Relaxed structures: Hf3Ti2CN4

The amount of Pb in Hf3Ti2CN4 was varied, by putting it in place of one Ti atom (site 1 of 2) in cells of 30 and 20 atoms. In each cell the atoms and the lattice relaxed.

Pb substituting for Ti (site 1 of 2) in Hf3Ti2CN4 (R3m), 16.7% Pb, relaxed in PBE (VASP):
30
Lattice="-0.0448 -5.5682 -0.0568 -4.8909 -2.8229 -0.1096 1.3971 -1.0475 -13.0467" pbc="T T T"
Hf -1.979 -6.692 -13.077
Hf 1.315 -1.102 -12.964
N -3.618 -5.794 -11.76
N -0.377 -5.778 -11.744
N -1.986 -2.997 -11.743
Ti -1.844 -4.775 -10.574
Ti 1.036 -4.828 -10.577
Ti -0.46 -2.242 -10.58
N -0.405 -3.933 -9.371
N -1.291 -6.737 -9.132
N -3.276 -3.293 -9.118
Pb -3.412 -5.666 -8.239
Ti -0.211 -5.546 -8.067
Ti -1.703 -2.956 -8.066
N -1.594 -4.619 -6.581
N -3.264 -7.48 -6.532
N -0.02 -1.809 -6.428
Hf -1.669 -6.501 -5.351
Hf -3.267 -3.74 -5.347
Hf -0.007 -3.7 -5.276
N -3.305 -5.605 -4.06
N -0.058 -5.574 -4.018
N -1.653 -2.808 -4.019
Hf -3.351 -7.474 -2.703
Hf -1.699 -4.686 -2.645
Hf -0.05 -1.877 -2.588
C -1.74 -6.543 -1.368
C -3.342 -3.782 -1.362
C -0.089 -3.755 -1.312
Hf -1.734 -2.852 -0.074
